HfZrGa2Sn4 (Cmme)

This crystal was derived from ZrGaAl2 (I4/mmm) by replacing Al by Sn, then making a 2 + 2 superlattice of Zr and Hf (110) planes ({100} on the underlying tetragonal axes).

Method
r2SCAN: meta-GGA DFT (VASP), gave the structure
PBEsol: plane-wave DFT (VASP), relaxed for itself
PET-OMAD-S: machine-learned potential, relaxed for itself

Computing times, on virtual CPUs of a shared Intel Xeon server
Method | k-points | One run
r2SCAN (VASP) | 7×7×3 | not given
r2SCAN (GPAW) | 7×7×3 | 7.4 min on 8 CPUs
PBEsol (VASP) | 7×7×3 | not given
OFR2 (VASP) | 7×7×3 | not given
PET-OMAD-S | n/a | under 1 s on 1 CPU
One run is the wall time to compute the 16-atom cell from scratch, at fixed geometry with those k-points, plus any analysis of its bands, orbitals and charges, which differs between methods.

The density of states is a broadened average over interpolated bands, and can be 20% or more from the value at the Fermi level itself.

Properties
Property | Method and value
Formation energy (eV/atom) | r2SCAN gives −0.124, PBEsol gives −0.241, PET-OMAD-S gives −0.275
Volume per atom (Å³) | r2SCAN gives 21.47, PBEsol gives 21.00, PET-OMAD-S gives 20.76
Bulk modulus (GPa) | PET-OMAD-S gives 91
Density of states within 0.4 eV of E_F (states/eV per atom) | r2SCAN gives 0.57, PBEsol gives 0.59

It has no band gap in r2SCAN.

Stability
At 0 K, PET-OMAD-S finds no imaginary vibration in a supercell of 64 atoms.

Structure
The crystal is orthorhombic (Cmme). Its primitive cell in extended XYZ format, in Å:
16
Lattice="5.5651 -0.0194 0 -2.2711 5.0807 0 0 0 12.1682" pbc="T T T"
Sn -1.136 2.54 1.521
Sn -1.136 2.54 7.605
Sn 2.783 -0.01 4.563
Sn 2.783 -0.01 10.648
Sn 2.783 -0.01 1.521
Sn 2.783 -0.01 7.605
Sn -1.136 2.54 4.563
Sn -1.136 2.54 10.648
Ga 1.647 2.531 0.038
Ga 1.647 2.531 6.072
Ga 0 0 3.004
Ga 0 0 9.139
Hf 0 0 12.102
Hf 1.647 2.531 3.109
Zr 0 0 6.129
Zr 1.647 2.531 9.081